Trigonal Ge3ZrSn2O9 from first principles

Ge3ZrSn2O9 was modelled from Pb3ZrTi2O9 (P-3m1; itself made from PbTiO3 by substitution) by replacing Ti by Sn, then replacing Pb by Ge.

How was it computed?
We optimised the atoms and lattice with plane-wave PBE, keeping the symmetry. For comparison we relaxed it with the machine-learned potential SevenNet-0.

Computing times, on virtual CPUs of a shared Intel Xeon (Granite Rapids) server
Method | k-points | One run
PBE | 5×5×4 | 31 s on 1 CPU
SevenNet-0 | n/a | under 1 s on 1 CPU
One run is the wall time to compute the 15-atom cell from scratch, at fixed geometry with those k-points, plus any analysis of its bands, orbitals and charges, which differs between methods.

An atom moved by 0.8 Å as the cell relaxed, so its bonds may not be those that it was built with. A machine-learned potential finds that this structure, once disturbed, distorts and gains at least 236 meV per atom.

What does the calculation predict?
Property | PBE | SevenNet-0
Band gap (eV) | 2.15 | n/a
Formation energy (eV/atom) | −1.414 | −1.426
Volume per atom (Å³) | 14.24 | 14.45
Harmonic-mean electron mass (m_e) | 0.490 | n/a
Harmonic-mean hole mass (m_e) | 1.81 | n/a
Highest TO phonon at Γ (cm⁻¹) | 863 | 871

In PBE the gap is indirect; the valence edge is mainly O p.

What is known of its stability?
At 0 K, PBE finds it unstable, with imaginary vibration at the zone centre (down to 231i cm⁻¹).

Where are the atoms?
data_Ge3ZrSn2O9
_symmetry_space_group_name_H-M 'P-3m1'
_symmetry_Int_Tables_number 164
_cell_length_a 5.855
_cell_length_b 5.855
_cell_length_c 7.194
_cell_angle_alpha 90
_cell_angle_beta 90
_cell_angle_gamma 120
loop_
_atom_site_label
_atom_site_fract_x
_atom_site_fract_y
_atom_site_fract_z
O1 0.1539 0.3079 0.3108
O2 0 0.5 0
Sn1 0.3333 0.6667 0.2134
Zr1 0 0 0.5
Ge1 0.6667 0.3333 0.1959
Ge2 0 0 0

Zr has 6 O at 2.07 Å; Sn has 6 O at 1.95 to 2.28 Å.